Relaxed structures: InBi2Te4

One point defect at a time was put into InBi2Te4: Te-on-In antisite; Te vacancy (3-fold site); Bi interstitial. The perfect cell has 28 atoms. Its lattice was held, and the atoms relaxed.

InBi2Te4 (R-3m), relaxed in r2SCAN+D3(BJ):
{"group": "R-3m", "cell": {"a": 4.374, "c": 42.067}, "sites": [["Bi", "6c", 0, 0, 0.4252], ["In", "3a", 0, 0, 0], ["Te", "6c", 0, 0, 0.1331], ["Te", "6c", 0, 0, 0.2909]]}

InBi2Te4 (R-3m), relaxed in rVV10:
{"group": "R-3m", "cell": {"a": 4.496, "c": 41.747}, "sites": [["Bi", "6c", 0, 0, 0.4271], ["In", "3a", 0, 0, 0], ["Te", "6c", 0, 0, 0.1357], ["Te", "6c", 0, 0, 0.2892]]}

A neutral Te-on-In antisite in InBi2Te4 (R-3m), 28-atom cell, relaxed in r2SCAN+D3(BJ):
{"group": "C2/m", "cell": {"a": 15.152, "b": 8.748, "c": 14.904, "beta": 109.81}, "sites": [["Bi", "4i", 0.0684, 0.5, 0.7172], ["Bi", "4i", 0.0752, 0, 0.7276], ["Bi", "8j", 0.1792, 0.2498, 0.2758], ["In", "2b", 0, 0.5, 0], ["In", "4e", 0.25, 0.25, 0], ["Te", "2a", 0, 0, 0], ["Te", "4i", 0.1314, 0, 0.3961], ["Te", "4i", 0.1478, 0.5, 0.4029], ["Te", "4i", 0.2095, 0.5, 0.1276], ["Te", "4i", 0.2309, 0, 0.1387], ["Te", "8j", 0.0404, 0.2427, 0.8746], ["Te", "8j", 0.1139, 0.252, 0.5997]]}

A neutral Te-on-In antisite in InBi2Te4 (R-3m), 28-atom cell, relaxed in rVV10:
{"group": "C2/m", "cell": {"a": 15.575, "b": 8.992, "c": 14.853, "beta": 110.46}, "sites": [["Bi", "4i", 0.0696, 0.5, 0.7109], ["Bi", "4i", 0.0733, 0, 0.7209], ["Bi", "8j", 0.1789, 0.2503, 0.2805], ["In", "2b", 0, 0.5, 0], ["In", "4e", 0.25, 0.25, 0], ["Te", "2a", 0, 0, 0], ["Te", "4i", 0.1341, 0, 0.4053], ["Te", "4i", 0.144, 0.5, 0.4092], ["Te", "4i", 0.2109, 0.5, 0.1342], ["Te", "4i", 0.2249, 0, 0.1416], ["Te", "8j", 0.0379, 0.2426, 0.8691], ["Te", "8j", 0.1129, 0.2505, 0.5917]]}

A neutral Te vacancy (3-fold site) in InBi2Te4 (R-3m), 28-atom cell, relaxed in r2SCAN+D3(BJ):
{"group": "R3m", "cell": {"a": 8.748, "c": 42.067}, "sites": [["Bi", "3a", 0, 0, 0.4266], ["Bi", "3a", 0, 0, 0.5748], ["Bi", "9b", 0.0019, 0.501, 0.425], ["Bi", "9b", 0.0186, 0.5093, 0.5748], ["In", "3a", 0, 0, 0.0003], ["In", "9b", 0.0091, 0.5045, 0.999], ["Te", "3a", 0, 0, 0.132], ["Te", "3a", 0, 0, 0.2877], ["Te", "3a", 0, 0, 0.7069], ["Te", "9b", 0.0013, 0.5006, 0.2917], ["Te", "9b", 0.0052, 0.5026, 0.8692], ["Te", "9b", 0.1678, 0.3356, 0.0426], ["Te", "9b", 0.1688, 0.3377, 0.4667]]}

A neutral Te vacancy (3-fold site) in InBi2Te4 (R-3m), 28-atom cell, relaxed in rVV10:
{"group": "R3m", "cell": {"a": 8.992, "c": 41.747}, "sites": [["Bi", "3a", 0, 0, 0.4288], ["Bi", "3a", 0, 0, 0.5721], ["Bi", "9b", 0, 0.5, 0.4273], ["Bi", "9b", 0.005, 0.5025, 0.5732], ["In", "3a", 0, 0, 0.0003], ["In", "9b", 0.0014, 0.5007, 0.0002], ["Te", "3a", 0, 0, 0.1356], ["Te", "3a", 0, 0, 0.2844], ["Te", "3a", 0, 0, 0.7099], ["Te", "9b", 0.0027, 0.5014, 0.8649], ["Te", "9b", 0.1669, 0.3338, 0.6218], ["Te", "9b", 0.1683, 0.3367, 0.0445], ["Te", "9b", 0.1701, 0.3401, 0.4695]]}

A neutral Bi interstitial in InBi2Te4 (R-3m), 28-atom cell, relaxed in r2SCAN+D3(BJ):
{"group": "R-3m", "cell": {"a": 8.748, "c": 42.067}, "sites": [["Bi", "3a", 0, 0, 0], ["Bi", "6c", 0, 0, 0.0826], ["Bi", "18h", 0.0101, 0.505, 0.0781], ["In", "3b", 0, 0, 0.5], ["In", "9d", 0, 0.5, 0.5], ["Te", "6c", 0, 0, 0.2099], ["Te", "6c", 0, 0, 0.3681], ["Te", "18h", 0, 0.5, 0.7907], ["Te", "18h", 0.0156, 0.5078, 0.3702]]}

A neutral Bi interstitial in InBi2Te4 (R-3m), 28-atom cell, relaxed in rVV10:
{"group": "R-3m", "cell": {"a": 8.992, "c": 41.747}, "sites": [["Bi", "3a", 0, 0, 0], ["Bi", "6c", 0, 0, 0.0821], ["Bi", "18h", 0.0099, 0.505, 0.0765], ["In", "3b", 0, 0, 0.5], ["In", "9d", 0, 0.5, 0.5], ["Te", "6c", 0, 0, 0.2112], ["Te", "6c", 0, 0, 0.3658], ["Te", "18h", 0.0005, 0.5002, 0.2105], ["Te", "18h", 0.0213, 0.5107, 0.368]]}
